Relaxed structures: SnHgS2

In SnHgS2, every Sn atom was replaced by Ge or Pb. Each began in the structure of SnHgS2, and the atoms and the lattice relaxed within its symmetry.

SnHgS2 (P3m1), relaxed in r2SCAN (VASP):
{"group": "P3m1", "cell": {"a": 3.654, "c": 9.684}, "sites": [["Hg", "1a", 0, 0, 0.0012], ["S", "1a", 0, 0, 0.6154], ["S", "1c", "2/3", "1/3", 0.3111], ["Sn", "1b", "1/3", "2/3", 0.4634]]}

SnHgS2 (P3m1), relaxed in PBEsol (VASP):
{"group": "P3m1", "cell": {"a": 3.624, "c": 9.265}, "sites": [["Hg", "1a", 0, 0, 0.0075], ["S", "1a", 0, 0, 0.6221], ["S", "1c", "2/3", "1/3", 0.3], ["Sn", "1b", "1/3", "2/3", 0.4615]]}

SnHgS2 (P3m1), relaxed in SCAN (VASP):
{"group": "P3m1", "cell": {"a": 3.647, "c": 9.643}, "sites": [["Hg", "1a", 0, 0, 0.9974], ["S", "1a", 0, 0, 0.6172], ["S", "1c", "2/3", "1/3", 0.3119], ["Sn", "1b", "1/3", "2/3", 0.4646]]}

GeHgS2 (P3m1), unstable to distortion according to a learned potential, relaxed in PBEsol (VASP):
{"group": "P3m1", "cell": {"a": 3.382, "c": 9.023}, "sites": [["Ge", "1b", "1/3", "2/3", 0.4647], ["Hg", "1a", 0, 0, 0.9978], ["S", "1a", 0, 0, 0.6196], ["S", "1c", "2/3", "1/3", 0.309]]}

GeHgS2 (P3m1), unstable to distortion according to a learned potential, relaxed in SCAN (VASP):
{"group": "P3m1", "cell": {"a": 3.414, "c": 9.415}, "sites": [["Ge", "1b", "1/3", "2/3", 0.4653], ["Hg", "1a", 0, 0, 0.9953], ["S", "1a", 0, 0, 0.6126], ["S", "1c", "2/3", "1/3", 0.3179]]}

PbHgS2 (P3m1), relaxed in r2SCAN (VASP):
{"group": "P3m1", "cell": {"a": 4.181, "c": 7.111}, "sites": [["Hg", "1a", 0, 0, 0.0392], ["Pb", "1b", "1/3", "2/3", 0.4862], ["S", "1a", 0, 0, 0.6834], ["S", "1c", "2/3", "1/3", 0.1823]]}

PbHgS2 (P3m1), relaxed in PBEsol (VASP):
{"group": "P3m1", "cell": {"a": 4.141, "c": 7.005}, "sites": [["Hg", "1a", 0, 0, 0.0398], ["Pb", "1b", "1/3", "2/3", 0.4827], ["S", "1a", 0, 0, 0.6828], ["S", "1c", "2/3", "1/3", 0.1858]]}

PbHgS2 (P3m1), relaxed in SCAN (VASP):
{"group": "P3m1", "cell": {"a": 4.162, "c": 7.07}, "sites": [["Hg", "1a", 0, 0, 0.0402], ["Pb", "1b", "1/3", "2/3", 0.4851], ["S", "1a", 0, 0, 0.6842], ["S", "1c", "2/3", "1/3", 0.1817]]}

PbHgS2 (P3m1), relaxed in WC (SIESTA):
{"group": "P3m1", "cell": {"a": 4.155, "c": 7.065}, "sites": [["Hg", "1a", 0, 0, 0.0403], ["Pb", "1b", "1/3", "2/3", 0.4825], ["S", "1a", 0, 0, 0.6836], ["S", "1c", "2/3", "1/3", 0.1847]]}

PbHgS2 (P3m1), held on the lattice of SnHgS2, relaxed in r2SCAN (VASP):
{"group": "P3m1", "cell": {"a": 3.655, "c": 9.682}, "sites": [["Hg", "1a", 0, 0, 0.0084], ["Pb", "1b", "1/3", "2/3", 0.4614], ["S", "1a", 0, 0, 0.6268], ["S", "1c", "2/3", "1/3", 0.2944]]}

PbHgS2 (P3m1), held on the lattice of SnHgS2, relaxed in PBEsol (VASP):
{"group": "P3m1", "cell": {"a": 3.624, "c": 9.263}, "sites": [["Hg", "1a", 0, 0, 0.0164], ["Pb", "1b", "1/3", "2/3", 0.4595], ["S", "1a", 0, 0, 0.634], ["S", "1c", "2/3", "1/3", 0.2813]]}

PbHgS2 (P3m1), held on the lattice of SnHgS2, relaxed in SCAN (VASP):
{"group": "P3m1", "cell": {"a": 3.647, "c": 9.639}, "sites": [["Hg", "1a", 0, 0, 0.0072], ["Pb", "1b", "1/3", "2/3", 0.4618], ["S", "1a", 0, 0, 0.6286], ["S", "1c", "2/3", "1/3", 0.2935]]}
